Relaxed structures: YCI

One point defect at a time was put into YCI: Y vacancy; C interstitial. The perfect cell has 24 atoms. Its lattice was held, and the atoms relaxed.

YCI (C2/m), relaxed in PBE+D3(BJ) (GPAW):
{"group": "C2/m", "cell": {"a": 7.191, "b": 3.85, "c": 10.352, "beta": 93.85}, "sites": [["C", "4i", 0.0769, 0.5, 0.9679], ["I", "4i", 0.1732, 0, 0.664], ["Y", "4i", 0.144, 0, 0.1335]]}

A neutral Y vacancy in YCI (C2/m), 24-atom cell, relaxed in PBE+D3(BJ) (GPAW):
23
Lattice="0 -7.7004 0 -7.1908 -3.8502 0.0054 0.6866 3.8502 -10.3293" pbc="T T T"
C -3.429 0 -10.051
C -3.487 -3.85 -9.968
C 0.086 -1.792 -10.016
C 0.086 1.792 -10.016
Y -2.027 -5.726 -8.853
Y -2.027 -1.975 -8.853
Y -5.495 -3.85 -8.826
I -4.376 -5.834 -6.885
I -0.717 -3.85 -6.931
I -4.376 -1.866 -6.885
I -0.786 0 -6.851
I -5.7 -7.7 -3.517
I -2.127 -5.836 -3.462
I -2.127 -1.865 -3.462
I -5.717 -3.85 -3.397
Y -0.931 -3.85 -1.536
Y -4.528 -9.557 -1.381
Y -4.528 -5.844 -1.381
Y -0.871 -7.7 -1.209
C -6.702 -9.508 -0.378
C -6.702 -5.893 -0.378
C -3.021 -3.85 -0.416
C -2.989 -7.7 -0.288

A neutral C interstitial in YCI (C2/m), 24-atom cell, relaxed in PBE+D3(BJ) (GPAW):
25
Lattice="0 -7.7004 0 -7.1908 -3.8502 0.0054 0.6866 3.8502 -10.3293" pbc="T T T"
C -3.473 -3.871 -9.994
C 0.077 1.844 -9.997
C 0.215 -2.033 -9.879
C -3.055 -0.489 -9.613
Y -5.626 -3.907 -8.962
Y -2.032 1.675 -8.964
Y -5.375 -0.101 -8.85
Y -1.856 -2.166 -8.702
I -4.337 -5.827 -6.828
I -0.65 -4.13 -6.794
I -4.366 -2.074 -6.768
I -0.709 -0.133 -6.754
I -5.815 -7.456 -3.529
I -2.165 -5.758 -3.46
I -5.775 -3.754 -3.526
I -2.155 -1.809 -3.523
Y -4.634 -9.423 -1.579
Y -1.029 -3.747 -1.497
Y -0.878 -7.666 -1.341
Y -4.522 -5.541 -1.305
C -6.794 -9.462 -0.498
C -3.13 -3.647 -0.545
C -3.028 -7.69 -0.314
C -6.633 -5.749 -0.286
C -4.474 -3.342 -0.044
